Relaxed structures: Ba3Pb2SnS6

In Ba3Pb2SnS6, every Pb atom was replaced by Ca or Sr. Each began in the structure of Ba3Pb2SnS6, and the atoms and the lattice relaxed within its symmetry.

Ba3Pb2SnS6 (C2), relaxed in r2SCAN (our DFT code):
{"group": "C2", "cell": {"a": 7.618, "b": 13.295, "c": 7.569, "beta": 109.21}, "sites": [["Ba", "2a", 0, 0.3358, 0], ["Ba", "2a", 0, 0.9965, 0], ["Ba", "2b", 0, 0.1686, 0.5], ["Pb", "2a", 0, 0.6759, 0], ["Pb", "2b", 0, 0.8438, 0.5], ["S", "4c", 0.2274, 0.6605, 0.7368], ["S", "4c", 0.2281, 0.8223, 0.2336], ["S", "4c", 0.2464, 0.9945, 0.7313], ["Sn", "2b", 0, 0.5248, 0.5]]}

Ba3Pb2SnS6 (C2), relaxed in GAM (VASP):
{"group": "C2", "cell": {"a": 7.742, "b": 13.615, "c": 7.716, "beta": 109.51}, "sites": [["Ba", "2a", 0, 0.3366, 0], ["Ba", "2a", 0, 0.9945, 0], ["Ba", "2b", 0, 0.1674, 0.5], ["Pb", "2a", 0, 0.6794, 0], ["Pb", "2b", 0, 0.8472, 0.5], ["S", "4c", 0.2313, 0.8211, 0.2311], ["S", "4c", 0.2341, 0.6588, 0.7393], ["S", "4c", 0.2415, 0.9925, 0.7324], ["Sn", "2b", 0, 0.53, 0.5]]}

Ba3Pb2SnS6 (C2), relaxed in r2SCAN+rVV10+SOC (our DFT code):
{"group": "C2", "cell": {"a": 7.568, "b": 13.191, "c": 7.53, "beta": 109.28}, "sites": [["Ba", "2a", 0, 0.3346, 0], ["Ba", "2a", 0, 0.9975, 0], ["Ba", "2b", 0, 0.1688, 0.5], ["Pb", "2a", 0, 0.6759, 0], ["Pb", "2b", 0, 0.844, 0.5], ["S", "4c", 0.2273, 0.6604, 0.7366], ["S", "4c", 0.2291, 0.8234, 0.2349], ["S", "4c", 0.2476, 0.9948, 0.7318], ["Sn", "2b", 0, 0.5219, 0.5]]}

Ba3Ca2SnS6 (C2), relaxed in PBEsol (our DFT code):
{"group": "C2", "cell": {"a": 7.438, "b": 12.805, "c": 7.313, "beta": 108.78}, "sites": [["Ba", "2a", 0, 0.3333, 0], ["Ba", "2a", 0, 0.9998, 0], ["Ba", "2b", 0, 0.1705, 0.5], ["Ca", "2a", 0, 0.6663, 0], ["Ca", "2b", 0, 0.8329, 0.5], ["S", "4c", 0.216, 0.6668, 0.739], ["S", "4c", 0.2222, 0.8249, 0.2461], ["S", "4c", 0.2425, 0.5006, 0.2569], ["Sn", "2b", 0, 0.5125, 0.5]]}

Ba3Ca2SnS6 (C2), relaxed in GAM (VASP):
{"group": "C2", "cell": {"a": 7.629, "b": 13.205, "c": 7.493, "beta": 108.76}, "sites": [["Ba", "2a", 0, 0.336, 0], ["Ba", "2a", 0, 0.9956, 0], ["Ba", "2b", 0, 0.1702, 0.5], ["Ca", "2a", 0, 0.6688, 0], ["Ca", "2b", 0, 0.832, 0.5], ["S", "4c", 0.2178, 0.6673, 0.7404], ["S", "4c", 0.219, 0.8206, 0.2432], ["S", "4c", 0.2459, 0.4999, 0.2563], ["Sn", "2b", 0, 0.5219, 0.5]]}

Ba3Ca2SnS6 (C2), relaxed in r2SCAN+rVV10+SOC (our DFT code):
{"group": "C2", "cell": {"a": 7.516, "b": 12.918, "c": 7.365, "beta": 108.73}, "sites": [["Ba", "2a", 0, 0.3334, 0], ["Ba", "2a", 0, 0.999, 0], ["Ba", "2b", 0, 0.1715, 0.5], ["Ca", "2a", 0, 0.6658, 0], ["Ca", "2b", 0, 0.8338, 0.5], ["S", "4c", 0.2145, 0.6663, 0.7375], ["S", "4c", 0.2192, 0.8229, 0.2436], ["S", "4c", 0.243, 0.5007, 0.2576], ["Sn", "2b", 0, 0.5167, 0.5]]}

Ba3Sr2SnS6 (C2), relaxed in r2SCAN (our DFT code):
{"group": "C2", "cell": {"a": 7.641, "b": 13.226, "c": 7.578, "beta": 109.09}, "sites": [["Ba", "2a", 0, 0.3343, 0], ["Ba", "2a", 0, 0.997, 0], ["Ba", "2b", 0, 0.1708, 0.5], ["S", "4c", 0.2242, 0.6627, 0.7357], ["S", "4c", 0.2326, 0.8265, 0.2426], ["S", "4c", 0.2434, 0.5006, 0.2565], ["Sn", "2b", 0, 0.5183, 0.5], ["Sr", "2a", 0, 0.6638, 0], ["Sr", "2b", 0, 0.8362, 0.5]]}

Ba3Sr2SnS6 (C2), relaxed in GAM (VASP):
{"group": "C2", "cell": {"a": 7.724, "b": 13.401, "c": 7.67, "beta": 109.17}, "sites": [["Ba", "2a", 0, 0.3355, 0], ["Ba", "2a", 0, 0.9952, 0], ["Ba", "2b", 0, 0.1705, 0.5], ["S", "4c", 0.227, 0.6638, 0.738], ["S", "4c", 0.2323, 0.8251, 0.2421], ["S", "4c", 0.246, 0.5001, 0.2544], ["Sn", "2b", 0, 0.5206, 0.5], ["Sr", "2a", 0, 0.6644, 0], ["Sr", "2b", 0, 0.8359, 0.5]]}

Ba3Sr2SnS6 (C2), relaxed in r2SCAN+rVV10+SOC (our DFT code):
{"group": "C2", "cell": {"a": 7.602, "b": 13.138, "c": 7.54, "beta": 109.11}, "sites": [["Ba", "2a", 0, 0.3336, 0], ["Ba", "2a", 0, 0.9981, 0], ["Ba", "2b", 0, 0.1706, 0.5], ["S", "4c", 0.2246, 0.6629, 0.7363], ["S", "4c", 0.2336, 0.8277, 0.244], ["S", "4c", 0.2429, 0.5005, 0.2566], ["Sn", "2b", 0, 0.5155, 0.5], ["Sr", "2a", 0, 0.6639, 0], ["Sr", "2b", 0, 0.8361, 0.5]]}

Ba3Ca2SnS6 (C2), held on the lattice of Ba3Pb2SnS6, relaxed in r2SCAN (our DFT code):
{"group": "C2", "cell": {"a": 7.618, "b": 13.294, "c": 7.57, "beta": 109.2}, "sites": [["Ba", "2a", 0, 0.3355, 0], ["Ba", "2a", 0, 0.9949, 0], ["Ba", "2b", 0, 0.1706, 0.5], ["Ca", "2a", 0, 0.6671, 0], ["Ca", "2b", 0, 0.8327, 0.5], ["S", "4c", 0.2156, 0.6665, 0.7367], ["S", "4c", 0.2175, 0.8197, 0.2412], ["S", "4c", 0.2436, 0.5008, 0.2564], ["Sn", "2b", 0, 0.5253, 0.5]]}

Ba3Ca2SnS6 (C2), held on the lattice of Ba3Pb2SnS6, relaxed in PBEsol (our DFT code):
{"group": "C2", "cell": {"a": 7.497, "b": 12.969, "c": 7.462, "beta": 109.28}, "sites": [["Ba", "2a", 0, 0.334, 0], ["Ba", "2a", 0, 0.998, 0], ["Ba", "2b", 0, 0.1702, 0.5], ["Ca", "2a", 0, 0.6669, 0], ["Ca", "2b", 0, 0.8325, 0.5], ["S", "4c", 0.2167, 0.6668, 0.7386], ["S", "4c", 0.2214, 0.8235, 0.2447], ["S", "4c", 0.2426, 0.5007, 0.2564], ["Sn", "2b", 0, 0.5164, 0.5]]}

Ba3Ca2SnS6 (C2), held on the lattice of Ba3Pb2SnS6, relaxed in GAM (VASP):
{"group": "C2", "cell": {"a": 7.743, "b": 13.615, "c": 7.718, "beta": 109.53}, "sites": [["Ba", "2a", 0, 0.338, 0], ["Ba", "2a", 0, 0.9915, 0], ["Ba", "2b", 0, 0.1691, 0.5], ["Ca", "2a", 0, 0.6711, 0], ["Ca", "2b", 0, 0.8318, 0.5], ["S", "4c", 0.2172, 0.8169, 0.2392], ["S", "4c", 0.2175, 0.6677, 0.737], ["S", "4c", 0.2487, 0.4991, 0.2547], ["Sn", "2b", 0, 0.5311, 0.5]]}

Ba3Ca2SnS6 (C2), held on the lattice of Ba3Pb2SnS6, relaxed in r2SCAN+rVV10+SOC (our DFT code):
{"group": "C2", "cell": {"a": 7.567, "b": 13.197, "c": 7.53, "beta": 109.3}, "sites": [["Ba", "2a", 0, 0.3345, 0], ["Ba", "2a", 0, 0.9963, 0], ["Ba", "2b", 0, 0.1707, 0.5], ["Ca", "2a", 0, 0.6665, 0], ["Ca", "2b", 0, 0.8334, 0.5], ["S", "4c", 0.2155, 0.6664, 0.7372], ["S", "4c", 0.2183, 0.8209, 0.2423], ["S", "4c", 0.2433, 0.5008, 0.2566], ["Sn", "2b", 0, 0.5223, 0.5]]}
